In5Sb3As2 (I-4m2)

In5Sb3As2 was built from Ga5P3As2 (I-4m2; itself made from GaP by substitution) by replacing Ga by In, then replacing P by Sb.

Method
PBE: plane-wave DFT (VASP), gave the structure
PET-OMat-S: machine-learned potential, relaxed for itself
SCAN: meta-GGA DFT (VASP), relaxed for itself

Computing times, on virtual CPUs of a shared server
Method | k-points | One run
PBE (VASP) | 5×5×5 | 2.6 min on 2 CPUs
SCAN (VASP) | 5×5×5 | 5.1 min on 16 CPUs
PET-OMat-S | n/a | under 1 s on 1 CPU
One run is the wall time to compute the 10-atom cell from scratch, at fixed geometry with those k-points, plus any analysis of its bands, orbitals and charges, which differs between methods.

The hardness isn't simulated, but is estimated as 0.151 times the shear modulus, by Teter's empirical rule. In tests on known covalent crystals, that was typically within 20% of the measured hardness, and at times 50% off. It leaves out the hardening of real samples by alloying, dopants and other defects.

Properties
Formation energy (eV/atom): PBE gives −0.146, PET-OMat-S gives −0.147, SCAN gives −0.211
Volume per atom (Å³): PBE gives 33.70, PET-OMat-S gives 33.69, SCAN gives 32.13
Bulk modulus (GPa): PET-OMat-S gives 42
Vickers hardness estimate (GPa): PET-OMat-S gives 3.1

It has no band gap in PBE.

Experiment
The measured band gap is 0.09 eV at 77 K (Lin et al., 2015; on samples of about this composition whose sites are disordered), while PBE gives 0.00 eV.

Stability
At 0 K, local-orbital PBEsol in the program SIESTA finds no imaginary vibration at the zone centre.

Structure
The crystal is tetragonal (I-4m2). Its primitive cell in extended XYZ format, in Å:
10
Lattice="0 -4.5839 0 -4.5839 0 0 2.292 -2.292 -16.0358" pbc="T T T"
Sb 0 -2.292 -14.348
Sb 0 -2.292 -1.688
Sb 0 -2.292 -8.018
In 0 -4.584 -9.704
In -2.292 -2.292 -12.658
In -2.292 -2.292 0
In 0 -4.584 -3.378
In -2.292 -2.292 -6.332
As -2.292 -4.584 -4.854
As -2.292 -4.584 -11.182